Relaxed structures: Li2HfZn3

In Li2HfZn3, a fraction x of the Zn atoms was replaced by In. Every composition used one cell of 12 atoms with 6 of these sites, and the atoms and the lattice relaxed.

Li2HfZn3 (P4/mmm), relaxed in r2SCAN (our DFT code):
{"group": "P4/mmm", "cell": {"a": 3.076, "c": 9.757}, "sites": [["Hf", "1a", 0, 0, 0], ["Li", "2g", 0, 0, 0.3437], ["Zn", "1d", 0.5, 0.5, 0.5], ["Zn", "2h", 0.5, 0.5, 0.192]]}

Li2HfZn3 (P4/mmm), relaxed in PBEsol (our DFT code):
{"group": "P4/mmm", "cell": {"a": 3.036, "c": 9.783}, "sites": [["Hf", "1a", 0, 0, 0], ["Li", "2g", 0, 0, 0.3439], ["Zn", "1d", 0.5, 0.5, 0.5], ["Zn", "2h", 0.5, 0.5, 0.1924]]}

Li2HfZn3 (P4/mmm), relaxed in OFR2 (VASP):
{"group": "P4/mmm", "cell": {"a": 3.055, "c": 9.645}, "sites": [["Hf", "1a", 0, 0, 0], ["Li", "2g", 0, 0, 0.344], ["Zn", "1d", 0.5, 0.5, 0.5], ["Zn", "2h", 0.5, 0.5, 0.1924]]}

Li2HfZn3 (P4/mmm), relaxed in r2SCAN+SOC (our DFT code):
{"group": "P4/mmm", "cell": {"a": 3.073, "c": 9.767}, "sites": [["Hf", "1a", 0, 0, 0], ["Li", "2g", 0, 0, 0.3436], ["Zn", "1d", 0.5, 0.5, 0.5], ["Zn", "2h", 0.5, 0.5, 0.1917]]}

Li2HfZn3 (P4/mmm), relaxed in HISS (our DFT code):
{"group": "P4/mmm", "cell": {"a": 3.113, "c": 9.852}, "sites": [["Hf", "1a", 0, 0, 0], ["Li", "2g", 0, 0, 0.3414], ["Zn", "1d", 0.5, 0.5, 0.5], ["Zn", "2h", 0.5, 0.5, 0.1893]]}

Li2HfZn3 (P4/mmm), relaxed in HSE06 (our DFT code):
{"group": "P4/mmm", "cell": {"a": 3.112, "c": 9.894}, "sites": [["Hf", "1a", 0, 0, 0], ["Li", "2g", 0, 0, 0.342], ["Zn", "1d", 0.5, 0.5, 0.5], ["Zn", "2h", 0.5, 0.5, 0.1896]]}

Li2HfZn3 (P4/mmm), relaxed in LDA (SIESTA):
{"group": "P4/mmm", "cell": {"a": 2.937, "c": 9.654}, "sites": [["Hf", "1a", 0, 0, 0], ["Li", "2g", 0, 0, 0.3462], ["Zn", "1d", 0.5, 0.5, 0.5], ["Zn", "2h", 0.5, 0.5, 0.198]]}

Li2HfZn2In (I4/mmm), relaxed in PBEsol (our DFT code):
{"group": "I4/mmm", "cell": {"a": 4.345, "c": 20.726}, "sites": [["Hf", "4d", 0, 0.5, 0.25], ["In", "4e", 0, 0, 0.3512], ["Li", "8g", 0, 0.5, 0.0724], ["Zn", "2a", 0, 0, 0], ["Zn", "2b", 0, 0, 0.5], ["Zn", "4e", 0, 0, 0.1573]]}

Li2HfZn2In (I4/mmm), relaxed in r2SCAN+SOC (our DFT code):
{"group": "I4/mmm", "cell": {"a": 4.39, "c": 20.795}, "sites": [["Hf", "4d", 0, 0.5, 0.25], ["In", "4e", 0, 0, 0.3512], ["Li", "8g", 0, 0.5, 0.0726], ["Zn", "2a", 0, 0, 0], ["Zn", "2b", 0, 0, 0.5], ["Zn", "4e", 0, 0, 0.158]]}

Li2HfZn2In (I4/mmm), relaxed in HISS (our DFT code):
{"group": "I4/mmm", "cell": {"a": 4.438, "c": 20.776}, "sites": [["Hf", "4d", 0, 0.5, 0.25], ["In", "4e", 0, 0, 0.3502], ["Li", "8g", 0, 0.5, 0.0742], ["Zn", "2a", 0, 0, 0], ["Zn", "2b", 0, 0, 0.5], ["Zn", "4e", 0, 0, 0.1585]]}

Li2HfZn2In (I4/mmm), relaxed in HSE06 (our DFT code):
{"group": "I4/mmm", "cell": {"a": 4.435, "c": 20.88}, "sites": [["Hf", "4d", 0, 0.5, 0.25], ["In", "4e", 0, 0, 0.3504], ["Li", "8g", 0, 0.5, 0.0739], ["Zn", "2a", 0, 0, 0], ["Zn", "2b", 0, 0, 0.5], ["Zn", "4e", 0, 0, 0.158]]}

Li2HfZnIn2 (I4mm), relaxed in PBEsol (our DFT code):
{"group": "I4mm", "cell": {"a": 4.491, "c": 20.846}, "sites": [["Hf", "4b", 0, 0.5, 0.4952], ["In", "2a", 0, 0, 0.0964], ["In", "2a", 0, 0, 0.3994], ["In", "2a", 0, 0, 0.5956], ["In", "2a", 0, 0, 0.7519], ["Li", "4b", 0, 0.5, 0.1768], ["Li", "4b", 0, 0.5, 0.3269], ["Zn", "2a", 0, 0, 0.2514], ["Zn", "2a", 0, 0, 0.9073]]}

Li2HfZnIn2 (I4mm), relaxed in OFR2 (VASP):
{"group": "I4mm", "cell": {"a": 4.497, "c": 20.86}, "sites": [["Hf", "4b", 0, 0.5, 0.4951], ["In", "2a", 0, 0, 0.0959], ["In", "2a", 0, 0, 0.3995], ["In", "2a", 0, 0, 0.5954], ["In", "2a", 0, 0, 0.7518], ["Li", "4b", 0, 0.5, 0.1772], ["Li", "4b", 0, 0.5, 0.3267], ["Zn", "2a", 0, 0, 0.2518], ["Zn", "2a", 0, 0, 0.9077]]}

Li2HfZnIn2 (I4mm), relaxed in r2SCAN+SOC (our DFT code):
{"group": "I4mm", "cell": {"a": 4.53, "c": 20.999}, "sites": [["Hf", "4b", 0, 0.5, 0.4952], ["In", "2a", 0, 0, 0.096], ["In", "2a", 0, 0, 0.3997], ["In", "2a", 0, 0, 0.5955], ["In", "2a", 0, 0, 0.7515], ["Li", "4b", 0, 0.5, 0.1766], ["Li", "4b", 0, 0.5, 0.327], ["Zn", "2a", 0, 0, 0.2515], ["Zn", "2a", 0, 0, 0.9082]]}

Li2HfZnIn2 (I4mm), relaxed in HISS (our DFT code):
{"group": "I4mm", "cell": {"a": 4.537, "c": 21.094}, "sites": [["Hf", "4b", 0, 0.5, 0.4959], ["In", "2a", 0, 0, 0.0962], ["In", "2a", 0, 0, 0.4006], ["In", "2a", 0, 0, 0.596], ["In", "2a", 0, 0, 0.7507], ["Li", "4b", 0, 0.5, 0.176], ["Li", "4b", 0, 0.5, 0.3269], ["Zn", "2a", 0, 0, 0.2508], ["Zn", "2a", 0, 0, 0.9083]]}

Li2HfZnIn2 (I4mm), relaxed in HSE06 (our DFT code):
{"group": "I4mm", "cell": {"a": 4.546, "c": 21.122}, "sites": [["Hf", "4b", 0, 0.5, 0.4958], ["In", "2a", 0, 0, 0.0963], ["In", "2a", 0, 0, 0.4004], ["In", "2a", 0, 0, 0.596], ["In", "2a", 0, 0, 0.751], ["Li", "4b", 0, 0.5, 0.1761], ["Li", "4b", 0, 0.5, 0.3269], ["Zn", "2a", 0, 0, 0.2509], ["Zn", "2a", 0, 0, 0.9078]]}

Li2HfZnIn2 (I4mm), relaxed in LDA (SIESTA):
{"group": "I4mm", "cell": {"a": 4.413, "c": 20.5}, "sites": [["Hf", "4b", 0, 0.5, 0.4948], ["In", "2a", 0, 0, 0.0981], ["In", "2a", 0, 0, 0.398], ["In", "2a", 0, 0, 0.5963], ["In", "2a", 0, 0, 0.7528], ["Li", "4b", 0, 0.5, 0.1781], ["Li", "4b", 0, 0.5, 0.3264], ["Zn", "2a", 0, 0, 0.2511], ["Zn", "2a", 0, 0, 0.905]]}

Li4Hf2ZnIn5 (I4/mmm), relaxed in PBEsol (our DFT code):
{"group": "I4/mmm", "cell": {"a": 4.54, "c": 21.186}, "sites": [["Hf", "4d", 0, 0.5, 0.25], ["In", "2a", 0, 0, 0], ["In", "4e", 0, 0, 0.1536], ["In", "4e", 0, 0, 0.3481], ["Li", "8g", 0, 0.5, 0.0727], ["Zn", "2b", 0, 0, 0.5]]}

Li4Hf2ZnIn5 (I4/mmm), relaxed in r2SCAN+SOC (our DFT code):
{"group": "I4/mmm", "cell": {"a": 4.567, "c": 21.443}, "sites": [["Hf", "4d", 0, 0.5, 0.25], ["In", "2a", 0, 0, 0], ["In", "4e", 0, 0, 0.1539], ["In", "4e", 0, 0, 0.3476], ["Li", "8g", 0, 0.5, 0.0726], ["Zn", "2b", 0, 0, 0.5]]}

Li4Hf2ZnIn5 (I4/mmm), relaxed in HISS (our DFT code):
{"group": "I4/mmm", "cell": {"a": 4.567, "c": 21.491}, "sites": [["Hf", "4d", 0, 0.5, 0.25], ["In", "2a", 0, 0, 0], ["In", "4e", 0, 0, 0.1538], ["In", "4e", 0, 0, 0.3475], ["Li", "8g", 0, 0.5, 0.0728], ["Zn", "2b", 0, 0, 0.5]]}

Li4Hf2ZnIn5 (I4/mmm), relaxed in HSE06 (our DFT code):
{"group": "I4/mmm", "cell": {"a": 4.579, "c": 21.524}, "sites": [["Hf", "4d", 0, 0.5, 0.25], ["In", "2a", 0, 0, 0], ["In", "4e", 0, 0, 0.1537], ["In", "4e", 0, 0, 0.3477], ["Li", "8g", 0, 0.5, 0.0729], ["Zn", "2b", 0, 0, 0.5]]}

Li2HfIn3 (P4/mmm), relaxed in r2SCAN (our DFT code):
{"group": "P4/mmm", "cell": {"a": 3.274, "c": 10.928}, "sites": [["Hf", "1a", 0, 0, 0], ["In", "1d", 0.5, 0.5, 0.5], ["In", "2h", 0.5, 0.5, 0.1864], ["Li", "2g", 0, 0, 0.3456]]}

Li2HfIn3 (P4/mmm), relaxed in PBEsol (our DFT code):
{"group": "P4/mmm", "cell": {"a": 3.251, "c": 10.8}, "sites": [["Hf", "1a", 0, 0, 0], ["In", "1d", 0.5, 0.5, 0.5], ["In", "2h", 0.5, 0.5, 0.1871], ["Li", "2g", 0, 0, 0.3454]]}

Li2HfIn3 (P4/mmm), relaxed in r2SCAN+SOC (our DFT code):
{"group": "P4/mmm", "cell": {"a": 3.278, "c": 10.874}, "sites": [["Hf", "1a", 0, 0, 0], ["In", "1d", 0.5, 0.5, 0.5], ["In", "2h", 0.5, 0.5, 0.1866], ["Li", "2g", 0, 0, 0.3458]]}

Li2HfIn3 (P4/mmm), relaxed in HISS (our DFT code):
{"group": "P4/mmm", "cell": {"a": 3.27, "c": 10.895}, "sites": [["Hf", "1a", 0, 0, 0], ["In", "1d", 0.5, 0.5, 0.5], ["In", "2h", 0.5, 0.5, 0.1871], ["Li", "2g", 0, 0, 0.3466]]}

Li2HfIn3 (P4/mmm), relaxed in HSE06 (our DFT code):
{"group": "P4/mmm", "cell": {"a": 3.311, "c": 10.666}, "sites": [["Hf", "1a", 0, 0, 0], ["In", "1d", 0.5, 0.5, 0.5], ["In", "2h", 0.5, 0.5, 0.1891], ["Li", "2g", 0, 0, 0.3475]]}

Li2HfIn3 (P4/mmm), relaxed in LDA (SIESTA):
{"group": "P4/mmm", "cell": {"a": 3.221, "c": 10.564}, "sites": [["Hf", "1a", 0, 0, 0], ["In", "1d", 0.5, 0.5, 0.5], ["In", "2h", 0.5, 0.5, 0.1886], ["Li", "2g", 0, 0, 0.3459]]}
